Computed properties of MnFePd2 (I-4m2)

This crystal was built from MnFeNi2 (I-4m2; itself made from Ni3Fe by substitution) by replacing Ni by Pd.

How was it computed?
PBE: plane-wave DFT (VASP), gave the structure
PET-OMat-S: machine-learned potential, relaxed for itself

Computing times, on virtual CPUs of a shared server
Method | k-points | Work | Runs | Total CPU time
PBE (VASP) | 13×13×13 | 5 cells of 4 atoms, relaxed | 36 | 3.7 h
PET-OMat-S | n/a | 5 cells of 4 atoms, relaxed, some with phonons and elastic constants | 105 | 0.7 min
This crystal was computed as one of a series. A total includes any relaxation, mostly from another method's geometry, and further runs for band edges, spin states, other properties or references, whose cells and meshes can differ.

The density of states is a broadened average over interpolated bands, and can be 20% or more from the value at the Fermi level itself. The formation energy's elemental references include antiferromagnetic fcc Mn. The Fermi velocity is from interpolated bands, which at times puts it 10 to 20% too low. Bulk MnFePd2 was computed with parallel spins. At its relaxed geometry under PBE, the lower of two antiparallel starts ends about 110 meV per magnetic atom lower, so the moment, gap and stability given are not the ground state's.

Where are the atoms?
{"space_group": "I-4m2 (No. 119)", "abc_angstrom": [3.801, 3.801, 8.012], "angles": [90, 90, 90], "sites": [["Mn", "2d", 0.5, 0, 0.25], ["Fe", "2a", 0, 0, 0], ["Pd", "2b", 0, 0, 0.5], ["Pd", "2c", 0, 0.5, 0.25]]}

What does the calculation predict?
Formation energy (eV/atom): PBE gives −0.055, PET-OMat-S gives −0.081
Spin moment per atom (μB): PBE gives 1.89
Volume per atom (Å³): PBE gives 14.47, PET-OMat-S gives 14.43
Bulk modulus (GPa): PET-OMat-S gives 120
Density of states at E_F (states/eV per atom): PBE gives 0.74
Mean Fermi velocity (10⁵ m/s): PBE gives 3.2

It has no band gap in PBE, and the states at the Fermi level are mainly Fe d and Pd d.

What is known of its stability?
At 0 K, PET-OMat-S finds no imaginary vibration in a supercell of 32 atoms.